Relaxed structures: MgCu2V2O8

In MgCu2V2O8, one O atom in 16 (next to 2 Cu and 1 V) was replaced by F, P or Cl. All runs used one cell of 26 atoms, in which the atoms and the lattice relaxed.

MgCu2V2O8 (C2/m), spin-polarized, not the ground state, relaxed in PBEsol:
{"group": "C2/m", "cell": {"a": 10.081, "b": 5.669, "c": 6.024, "beta": 114.62}, "sites": [["Cu", "4e", 0.25, 0.25, 0], ["Mg", "2c", 0, 0, 0.5], ["O", "4i", 0.2093, 0, 0.7654], ["O", "4i", 0.2286, 0.5, 0.7839], ["O", "8j", 0.1047, 0.2509, 0.3752], ["V", "4i", 0.2053, 0.5, 0.4734]]}

F substituting for O (next to 2 Cu and 1 V) in MgCu2V2O8 (C2/m), 1 in 16, spin-polarized, not the ground state, relaxed in PBEsol:
26
Lattice="0 -5.6658 0 -5.0144 -2.8329 -0.1573 0.2846 2.8329 -11.021" pbc="T T T"
O -2.216 -2.833 -9.803
F -2.223 0 -9.811
O -4.384 -4.294 -9.056
O -4.384 -1.372 -9.056
V -3.684 -2.833 -8.463
Mg -0.822 -2.833 -8.357
V -3.06 0 -8.02
O -2.206 -4.249 -7.62
O -2.206 -1.417 -7.62
O -4.444 -5.666 -6.876
O -4.348 -2.833 -6.831
Cu 0.138 -1.392 -5.48
Cu 0.138 1.392 -5.48
O -0.399 -2.833 -4.378
O -0.264 0 -4.234
O -2.532 -4.235 -3.585
O -2.532 -1.431 -3.585
V -1.781 -5.666 -3.039
Mg -3.912 -2.833 -2.851
V -1.031 -2.833 -2.72
O -0.31 -4.251 -2.118
O -0.31 -1.415 -2.118
O -2.465 -5.666 -1.389
O -2.514 -2.833 -1.372
Cu -2.503 -7.045 -0.139
Cu -2.503 -4.287 -0.139

F substituting for O (next to 2 Cu and 1 V) in MgCu2V2O8 (C2/m), 1 in 16, spin-polarized, not the ground state, relaxed in r2SCAN:
26
Lattice="0 -5.691 0 -4.9813 -2.8455 -0.1098 0.3834 2.8455 -10.9042" pbc="T T T"
O -2.078 -2.846 -9.68
F -2.069 0 -9.684
O -4.242 -4.309 -8.931
O -4.242 -1.382 -8.931
V -3.555 -2.846 -8.329
Mg -0.689 -2.846 -8.251
V -2.897 0 -7.874
O -2.043 -4.274 -7.477
O -2.043 -1.417 -7.477
O -4.3 -5.691 -6.742
O -4.221 -2.846 -6.697
Cu 0.179 -1.406 -5.419
Cu 0.179 1.406 -5.419
O -0.417 -2.846 -4.323
O -0.304 0 -4.199
O -2.581 -4.271 -3.583
O -2.581 -1.42 -3.583
V -1.832 -5.691 -3.044
Mg -3.915 -2.846 -2.791
V -1.01 -2.846 -2.661
O -0.294 -4.252 -2.06
O -0.294 -1.439 -2.06
O -2.455 -5.691 -1.372
O -2.507 -2.846 -1.355
Cu -2.482 -7.078 -0.114
Cu -2.482 -4.304 -0.114

P substituting for O (next to 2 Cu and 1 V) in MgCu2V2O8 (C2/m), 1 in 16, spin-polarized, not the ground state, relaxed in PBEsol:
26
Lattice="0 -5.6607 0 -4.9971 -2.8304 -0.1489 0.2994 2.8304 -10.9366" pbc="T T T"
O -1.898 -2.83 -9.836
P -1.406 0 -9.838
O -4.031 -4.284 -8.897
O -4.031 -1.377 -8.897
Mg -0.512 -2.83 -8.324
V -3.382 -2.83 -8.201
V -2.77 0 -7.819
O -1.909 -4.186 -7.501
O -1.909 -1.475 -7.501
O -4.268 -5.661 -6.76
O -4.175 -2.83 -6.676
Cu 0.109 -4.269 -5.431
Cu 0.109 -1.391 -5.431
O -0.521 -2.83 -4.373
O -0.543 0 -4.256
O -2.782 -4.164 -3.602
O -2.782 -1.497 -3.602
V -2.08 -5.661 -3.067
Mg -4.215 -2.83 -2.782
V -1.315 -2.83 -2.844
O -0.672 -4.266 -2.138
O -0.672 -1.395 -2.138
O -2.895 -5.661 -1.499
O -2.818 -2.83 -1.245
Cu -2.503 -6.989 -0.184
Cu -2.503 -4.332 -0.184

P substituting for O (next to 2 Cu and 1 V) in MgCu2V2O8 (C2/m), 1 in 16, spin-polarized, not the ground state, relaxed in r2SCAN:
26
Lattice="0 -5.6771 0 -4.9775 -2.8386 -0.1421 0.3109 2.8386 -10.8642" pbc="T T T"
O -1.831 -2.839 -9.775
P -1.335 0 -9.795
O -3.95 -4.295 -8.821
O -3.95 -1.382 -8.821
Mg -0.44 -2.839 -8.265
V -3.305 -2.839 -8.121
V -2.677 0 -7.743
O -1.816 -4.204 -7.411
O -1.816 -1.473 -7.411
O -4.192 -5.677 -6.689
O -4.099 -2.839 -6.596
Cu 0.107 -4.271 -5.398
Cu 0.107 -1.406 -5.398
O -0.595 -2.839 -4.359
O -0.587 0 -4.246
O -2.847 -4.193 -3.61
O -2.847 -1.484 -3.61
V -2.141 -5.677 -3.074
Mg -4.255 -2.839 -2.764
V -1.351 -2.839 -2.82
O -0.703 -4.267 -2.121
O -0.703 -1.41 -2.121
O -2.918 -5.677 -1.491
O -2.856 -2.839 -1.251
Cu -2.498 -7.016 -0.182
Cu -2.498 -4.338 -0.182

Cl substituting for O (next to 2 Cu and 1 V) in MgCu2V2O8 (C2/m), 1 in 16, spin-polarized, not the ground state, relaxed in PBEsol:
26
Lattice="0 -5.6345 0 -4.996 -2.8172 -0.342 -0.1087 2.8172 -11.2107" pbc="T T T"
Cl -1.453 0 -10.331
O -2.38 -2.817 -10.246
O -4.285 -4.378 -9.146
O -4.285 -1.256 -9.146
Mg -0.879 -2.817 -8.915
V -3.631 -2.817 -8.535
V -3.11 0 -8.136
O -2.203 -4.126 -7.921
O -2.203 -1.508 -7.921
O -4.449 -2.817 -7.007
O -4.099 -5.634 -6.734
Cu -5.015 -4.2 -5.818
Cu -5.015 -1.435 -5.818
O -0.791 -2.817 -4.494
O -0.669 0 -4.312
O -2.968 -4.198 -3.767
O -2.968 -1.436 -3.767
V -2.241 -5.634 -3.194
Mg -4.369 -2.817 -3.011
V -1.495 -2.817 -2.89
O -0.812 -4.233 -2.221
O -0.812 -1.401 -2.221
O -3.014 -5.634 -1.565
O -2.994 -2.817 -1.529
Cu -2.555 -7.011 -0.335
Cu -2.555 -4.258 -0.335

Cl substituting for O (next to 2 Cu and 1 V) in MgCu2V2O8 (C2/m), 1 in 16, spin-polarized, not the ground state, relaxed in r2SCAN:
26
Lattice="0 -5.6598 0 -4.966 -2.8299 -0.3062 -0.0377 2.8299 -11.0633" pbc="T T T"
Cl -1.283 0 -10.206
O -2.241 -2.83 -10.086
O -4.118 -4.407 -9
O -4.118 -1.253 -9
Mg -0.741 -2.83 -8.767
V -3.478 -2.83 -8.372
V -2.967 0 -7.965
O -2.052 -4.15 -7.741
O -2.052 -1.51 -7.741
O -4.347 -2.83 -6.864
O -4.004 -5.66 -6.592
Cu -4.983 -7.095 -5.725
Cu -4.983 -4.225 -5.725
O -0.831 -2.83 -4.458
O -0.722 0 -4.286
O -3.027 -4.227 -3.757
O -3.027 -1.433 -3.757
V -2.308 -5.66 -3.186
Mg -4.393 -2.83 -2.952
V -1.515 -2.83 -2.846
O -0.83 -4.237 -2.186
O -0.83 -1.423 -2.186
O -3.02 -5.66 -1.55
O -3.012 -2.83 -1.496
Cu -2.548 -7.039 -0.301
Cu -2.548 -4.28 -0.301
